Relaxed structures: Sr6AuN

In Sr6AuN, every Au atom was replaced by Cu, As or Ag. Each began in the structure of Sr6AuN, and the atoms and the lattice relaxed within its symmetry.

Sr6AuN (C2/m), relaxed in r2SCAN+D3(BJ) (our DFT code):
{"group": "C2/m", "cell": {"a": 7.306, "b": 12.488, "c": 7.112, "beta": 106.58}, "sites": [["Au", "2a", 0, 0, 0], ["N", "2d", 0, 0.5, 0.5], ["Sr", "4i", 0.2435, 0.5, 0.2916], ["Sr", "8j", 0.2022, 0.3505, 0.7351]]}

Sr6AuN (C2/m), relaxed in LDA (SIESTA):
{"group": "C2/m", "cell": {"a": 7.157, "b": 11.825, "c": 6.808, "beta": 105.86}, "sites": [["Au", "2a", 0, 0, 0], ["N", "2d", 0, 0.5, 0.5], ["Sr", "4i", 0.245, 0, 0.6996], ["Sr", "8j", 0.1902, 0.3467, 0.7419]]}

Sr6CuN (C2/m), relaxed in PBEsol (our DFT code):
{"group": "C2/m", "cell": {"a": 7.184, "b": 12.359, "c": 7.034, "beta": 106.93}, "sites": [["Cu", "2a", 0, 0, 0], ["N", "2d", 0, 0.5, 0.5], ["Sr", "4i", 0.242, 0.5, 0.2861], ["Sr", "8j", 0.2083, 0.3509, 0.7349]]}

Sr6CuN (C2/m), relaxed in r2SCAN+D3(BJ) (our DFT code):
{"group": "C2/m", "cell": {"a": 7.261, "b": 12.494, "c": 7.088, "beta": 107.03}, "sites": [["Cu", "2a", 0, 0, 0], ["N", "2d", 0, 0.5, 0.5], ["Sr", "4i", 0.242, 0.5, 0.2895], ["Sr", "8j", 0.2066, 0.351, 0.7366]]}

Sr6AsN (C2/m), relaxed in PBEsol (our DFT code):
{"group": "C2/m", "cell": {"a": 7.3, "b": 12.627, "c": 6.913, "beta": 107.26}, "sites": [["As", "2a", 0, 0, 0], ["N", "2d", 0, 0.5, 0.5], ["Sr", "4i", 0.2431, 0.5, 0.2864], ["Sr", "8j", 0.2008, 0.3519, 0.7406]]}

Sr6AsN (C2/m), relaxed in r2SCAN+D3(BJ) (our DFT code):
{"group": "C2/m", "cell": {"a": 7.346, "b": 12.806, "c": 6.967, "beta": 107.37}, "sites": [["As", "2a", 0, 0, 0], ["N", "2d", 0, 0.5, 0.5], ["Sr", "4i", 0.2426, 0.5, 0.2854], ["Sr", "8j", 0.2022, 0.3529, 0.7405]]}

Sr6AgN (C2/m), relaxed in PBEsol (our DFT code):
{"group": "C2/m", "cell": {"a": 7.382, "b": 12.205, "c": 7.063, "beta": 106.0}, "sites": [["Ag", "2a", 0, 0, 0], ["N", "2d", 0, 0.5, 0.5], ["Sr", "4i", 0.2477, 0.5, 0.2997], ["Sr", "8j", 0.191, 0.348, 0.7359]]}

Sr6AgN (C2/m), relaxed in r2SCAN+D3(BJ) (our DFT code):
{"group": "C2/m", "cell": {"a": 7.452, "b": 12.337, "c": 7.11, "beta": 106.14}, "sites": [["Ag", "2a", 0, 0, 0], ["N", "2d", 0, 0.5, 0.5], ["Sr", "4i", 0.2478, 0.5, 0.3029], ["Sr", "8j", 0.1892, 0.3479, 0.7378]]}

Sr6AgN (C2/m), relaxed in HSE06 (our DFT code):
{"group": "C2/m", "cell": {"a": 7.552, "b": 12.462, "c": 7.187, "beta": 105.42}, "sites": [["Ag", "2a", 0, 0, 0], ["N", "2d", 0, 0.5, 0.5], ["Sr", "4i", 0.2475, 0.5, 0.3053], ["Sr", "8j", 0.185, 0.3489, 0.7355]]}

Sr6AgN (C2/m), relaxed in LDA (SIESTA):
{"group": "C2/m", "cell": {"a": 7.279, "b": 11.702, "c": 6.792, "beta": 105.26}, "sites": [["Ag", "2a", 0, 0, 0], ["N", "2d", 0, 0.5, 0.5], ["Sr", "4i", 0.2409, 0, 0.6886], ["Sr", "8j", 0.1781, 0.3447, 0.7446]]}

Sr6CuN (C2/m), held on the lattice of Sr6AuN, relaxed in r2SCAN (our DFT code):
{"group": "C2/m", "cell": {"a": 7.335, "b": 12.644, "c": 7.166, "beta": 106.51}, "sites": [["Cu", "2a", 0, 0, 0], ["N", "2d", 0, 0.5, 0.5], ["Sr", "4i", 0.2416, 0.5, 0.2886], ["Sr", "8j", 0.2064, 0.3529, 0.7347]]}

Sr6CuN (C2/m), held on the lattice of Sr6AuN, relaxed in PBEsol (our DFT code):
{"group": "C2/m", "cell": {"a": 7.248, "b": 12.341, "c": 7.067, "beta": 106.49}, "sites": [["Cu", "2a", 0, 0, 0], ["N", "2d", 0, 0.5, 0.5], ["Sr", "4i", 0.2432, 0.5, 0.2868], ["Sr", "8j", 0.2063, 0.3515, 0.7344]]}

Sr6CuN (C2/m), held on the lattice of Sr6AuN, relaxed in r2SCAN+D3(BJ) (our DFT code):
{"group": "C2/m", "cell": {"a": 7.306, "b": 12.488, "c": 7.112, "beta": 106.57}, "sites": [["Cu", "2a", 0, 0, 0], ["N", "2d", 0, 0.5, 0.5], ["Sr", "4i", 0.2429, 0.5, 0.2899], ["Sr", "8j", 0.2051, 0.3515, 0.7362]]}
